Relaxed structures: In2AlGaP3As

One point defect at a time was put into In2AlGaP3As: P vacancy (next to 1 Al, 1 Ga and 2 In); P-on-As antisite; Al-on-In antisite. The perfect cell has 32 atoms. Its lattice was held, and the atoms relaxed.

A neutral P vacancy (next to 1 Al, 1 Ga and 2 In) in In2AlGaP3As (Amm2), 32-atom cell, spin-polarized, relaxed in r2SCAN (VASP):
31
Lattice="-8.1035 0 0 4.0517 -8.0733 0 0 0 11.5037" pbc="T T T"
Al -2.026 -4.069 0.035
P -6.078 -2.098 1.249
P -2.026 -6.084 1.322
P -2.026 -2.023 1.337
P 2.026 -6.081 1.364
In -4.096 -1.976 2.845
In 0.044 -1.976 2.845
In -4.022 -6.036 2.876
In -0.03 -6.036 2.876
P -4.069 -4 4.45
P 0.017 -4 4.45
As -3.966 -8.027 4.552
As -0.085 -8.027 4.552
Ga -2.026 -3.514 5.49
Al 2.026 -7.949 5.797
Ga -6.078 -3.995 5.843
Al -2.026 -7.924 6.153
P 2.026 -6.005 7.128
P -2.026 -1.885 7.139
P -6.078 -2.002 7.164
In -3.764 -6.287 8.31
In -0.288 -6.287 8.31
In -4.06 -2.066 8.705
In 0.008 -2.066 8.705
As -3.997 -4.245 10.098
As -0.054 -4.245 10.098
P -4.053 -0.008 10.188
P 0.001 -0.008 10.188
Al 2.026 -4.163 11.445
Ga -6.078 -0.042 11.483
Ga -2.026 0.001 11.499

A neutral P vacancy (next to 1 Al, 1 Ga and 2 In) in In2AlGaP3As (Amm2), 32-atom cell, spin-polarized, relaxed in PBEsol (VASP):
31
Lattice="-8.0869 0 0 4.0434 -8.0587 0 0 0 11.4548" pbc="T T T"
Al -2.022 -4.056 0.038
P -6.065 -2.094 1.237
P -2.022 -6.075 1.318
P -2.022 -2.007 1.332
P 2.022 -6.073 1.365
In -4.089 -1.976 2.834
In 0.046 -1.976 2.834
In -4.012 -6.031 2.868
In -0.031 -6.031 2.868
P -4.062 -3.996 4.429
P 0.018 -3.996 4.429
As -3.943 -8.019 4.539
As -0.1 -8.019 4.539
Ga -2.022 -3.508 5.477
Al 2.022 -7.932 5.767
Ga -6.065 -3.977 5.812
Al -2.022 -7.874 6.167
P 2.022 -5.984 7.102
P -6.065 -1.991 7.137
P -2.022 -1.876 7.122
In -3.748 -6.287 8.254
In -0.295 -6.287 8.254
In -4.054 -2.065 8.673
In 0.011 -2.065 8.673
As -3.985 -4.258 10.038
As -0.059 -4.258 10.038
P -8.084 -0.002 10.14
P -4.047 -0.002 10.14
Ga 2.022 -8.05 11.448
Al 2.022 -4.161 11.389
Ga -6.065 -0.037 11.435

A neutral P-on-As antisite in In2AlGaP3As (Amm2), 32-atom cell, relaxed in r2SCAN (VASP):
{"group": "Cmm2", "cell": {"a": 8.103, "b": 16.147, "c": 11.504}, "sites": [["Al", "4c", 0.25, 0.25, 0.0051], ["Al", "4d", 0.2443, 0, 0.5011], ["As", "2b", 0, 0.5, 0.3866], ["As", "4e", 0, 0.251, 0.8862], ["Ga", "4c", 0.25, 0.25, 0.4995], ["Ga", "4d", 0.25, 0, 0.9996], ["In", "4e", 0, 0.1236, 0.7483], ["In", "4e", 0, 0.1242, 0.2512], ["In", "4e", 0, 0.3731, 0.2477], ["In", "4e", 0, 0.3776, 0.7462], ["P", "2a", 0, 0, 0.3864], ["P", "2a", 0, 0, 0.8856], ["P", "2b", 0, 0.5, 0.8855], ["P", "4e", 0, 0.2495, 0.3855], ["P", "8f", 0.2486, 0.1245, 0.1154], ["P", "8f", 0.2488, 0.1246, 0.6133]]}

A neutral P-on-As antisite in In2AlGaP3As (Amm2), 32-atom cell, relaxed in PBEsol (VASP):
{"group": "Cmm2", "cell": {"a": 8.087, "b": 16.117, "c": 11.455}, "sites": [["Al", "4c", 0.25, 0.25, 0.0056], ["Al", "4d", 0.2439, 0, 0.5014], ["As", "2b", 0, 0.5, 0.3864], ["As", "4e", 0, 0.2512, 0.8858], ["Ga", "4c", 0.25, 0.25, 0.4994], ["Ga", "4d", 0.25, 0, 0.9996], ["In", "4e", 0, 0.1235, 0.7483], ["In", "4e", 0, 0.1242, 0.2512], ["In", "4e", 0, 0.3729, 0.2476], ["In", "4e", 0, 0.3779, 0.7459], ["P", "2a", 0, 0, 0.3859], ["P", "2a", 0, 0, 0.8856], ["P", "2b", 0, 0.5, 0.8855], ["P", "4e", 0, 0.2494, 0.3854], ["P", "8f", 0.2486, 0.1242, 0.1157], ["P", "8f", 0.2487, 0.1249, 0.6134]]}

A neutral Al-on-In antisite in In2AlGaP3As (Amm2), 32-atom cell, relaxed in r2SCAN (VASP):
32
Lattice="-8.1035 0 0 4.0517 -8.0733 0 0 0 11.5037" pbc="T T T"
Ga -2.047 -8.057 0.024
Ga 2.047 -8.057 0.024
Al -6.058 -4.05 0.076
Al -2.046 -4.05 0.076
P -6.08 -2.015 1.319
P -2.024 -2.015 1.319
P -2.126 -6.051 1.408
P 2.126 -6.051 1.408
Al -4.052 -6.019 2.85
In -4.052 -2.077 2.848
In 0 -6.027 2.851
In 0 -2.017 2.857
P -4.052 -4.145 4.347
As -4.052 -7.957 4.355
P 0 -4.023 4.428
As -4.052 -0.019 4.438
Ga -6.065 -4.055 5.718
Ga -2.039 -4.055 5.718
Al -2.045 -8.064 5.772
Al 2.045 -8.064 5.772
P -6.079 -2.023 7.043
P -2.024 -2.023 7.043
P -2.024 -6.057 7.063
P 2.024 -6.057 7.063
In -4.052 -6.084 8.599
In 0 -6.085 8.606
In -4.052 -1.957 8.6
In 0 -2.019 8.605
P 0 -8.051 10.224
As 0 -4.06 10.233
As -4.052 -4.026 10.184
P 0 -0.007 10.18

A neutral Al-on-In antisite in In2AlGaP3As (Amm2), 32-atom cell, relaxed in PBEsol (VASP):
32
Lattice="-8.0869 0 0 4.0434 -8.0587 0 0 0 11.4548" pbc="T T T"
Ga -2.041 -8.041 0.02
Ga 2.041 -8.041 0.02
Al -6.045 -4.042 0.08
Al -2.041 -4.042 0.08
P -6.067 -2.005 1.315
P -2.02 -2.005 1.315
P -2.116 -6.046 1.4
P 2.116 -6.046 1.4
Al -4.043 -6.005 2.834
In 0 -6.014 2.838
In -4.043 -2.075 2.835
In 0 -2.016 2.845
As -4.043 -7.944 4.335
P -4.043 -4.134 4.332
P 0 -4.016 4.409
As -4.043 -0.019 4.416
Ga -6.051 -4.048 5.693
Ga -2.036 -4.048 5.693
Al -2.042 -8.052 5.754
Al 2.042 -8.052 5.754
P -2.02 -6.041 7.036
P 2.02 -6.041 7.036
P -6.067 -2.026 7.017
P -2.02 -2.026 7.017
In -4.043 -6.076 8.562
In 0 -6.076 8.569
In -4.043 -1.952 8.562
In 0 -2.014 8.568
As -4.043 -4.018 10.135
P 0 -0.007 10.136
P 0 -8.037 10.178
As 0 -4.052 10.184
